Relaxed structures: ScBiO2Se

In ScBiO2Se, every Se atom was replaced by S or Te. Each began in the structure of ScBiO2Se, and the atoms and the lattice relaxed within its symmetry.

ScBiO2S (I4mm), held on the lattice of ScBiO2Se, relaxed in PBEsol (VASP):
{"group": "I4mm", "cell": {"a": 3.723, "c": 11.767}, "sites": [["Bi", "2a", 0, 0, 0.3545], ["O", "4b", 0, 0.5, 0.2404], ["S", "2a", 0, 0, 0.0076], ["Sc", "2a", 0, 0, 0.6572]]}
